W4TiCN4 (P3m1)

This crystal was derived from W4MoCN4 (P3m1; itself made from WN by substitution) by replacing Mo by Ti.

Method
The geometry is from PBE (Quantum ESPRESSO, 50 Ry cutoff) under symmetry constraints. Values from the machine-learned potential MACE-MPA-0 follow a separate relaxation.

Computing times, on virtual CPUs of a shared server
Method | k-points | One run
PBE (Quantum ESPRESSO) | 13×13×2 | 4 min on 8 CPUs
r2SCAN+rVV10 (VASP) | 13×13×2 | not given
MACE-MPA-0 | n/a | under 1 s on 1 CPU
One run is the wall time to compute the 10-atom cell from scratch, at fixed geometry with those k-points, plus any analysis of its bands, orbitals and charges, which differs between methods.

The density of states is a broadened average over interpolated bands, and can be 20% or more from the value at the Fermi level itself. The formation energy's elemental references include diamond-cubic C.

Properties
Method | Formation energy (eV/atom) | Volume per atom (Å³) | Bulk modulus (GPa) | Density of states at E_F (states/eV per atom)
PBE | −0.489 | 10.26 | n/a | 0.42
MACE-MPA-0 | −0.441 | 9.92 | 378 | n/a

It has no band gap in PBE, and the states at the Fermi level are mainly W d.

Stability
At 0 K, MACE-MPA-0 finds no imaginary vibration in a supercell of 40 atoms.

Structure
{"space_group": "P3m1 (No. 156)", "abc_angstrom": [2.887, 2.887, 14.209], "angles": [90, 90, 120], "sites": [["C", "1a", 0, 0, 0.8017], ["N", "1a", 0, 0, 0.999], ["N", "1a", 0, 0, 0.2003], ["N", "1a", 0, 0, 0.3973], ["N", "1a", 0, 0, 0.6011], ["Ti", "1b", 0.3333, 0.6667, 0.0999], ["W", "1b", 0.3333, 0.6667, 0.2969], ["W", "1b", 0.3333, 0.6667, 0.4994], ["W", "1b", 0.3333, 0.6667, 0.7025], ["W", "1b", 0.3333, 0.6667, 0.9019]]}